Relaxed structures: LiBr

Hydrostatic pressure was applied to LiBr. The atoms and the lattice relaxed at each pressure.

LiBr (Fm-3m), at 5 GPa, relaxed in PBEsol (VASP):
{"group": "Fm-3m", "cell": {"a": 5.181}, "sites": [["Br", "4b", 0, 0, 0.5], ["Li", "4a", 0, 0, 0]]}

LiBr (Fm-3m), at 5 GPa, relaxed in PBE (Quantum ESPRESSO):
{"group": "Fm-3m", "cell": {"a": 5.255}, "sites": [["Br", "4b", 0, 0, 0.5], ["Li", "4a", 0, 0, 0]]}

LiBr (Fm-3m), at 10 GPa, relaxed in PBEsol (VASP):
{"group": "Fm-3m", "cell": {"a": 5.036}, "sites": [["Br", "4b", 0, 0, 0.5], ["Li", "4a", 0, 0, 0]]}

LiBr (Fm-3m), at 10 GPa, relaxed in PBE (Quantum ESPRESSO):
{"group": "Fm-3m", "cell": {"a": 5.098}, "sites": [["Br", "4b", 0, 0, 0.5], ["Li", "4a", 0, 0, 0]]}

LiBr (Fm-3m), at 15 GPa, relaxed in PBEsol (VASP):
{"group": "Fm-3m", "cell": {"a": 4.929}, "sites": [["Br", "4b", 0, 0, 0.5], ["Li", "4a", 0, 0, 0]]}

LiBr (Fm-3m), at 15 GPa, relaxed in PBE (Quantum ESPRESSO):
{"group": "Fm-3m", "cell": {"a": 4.984}, "sites": [["Br", "4b", 0, 0, 0.5], ["Li", "4a", 0, 0, 0]]}
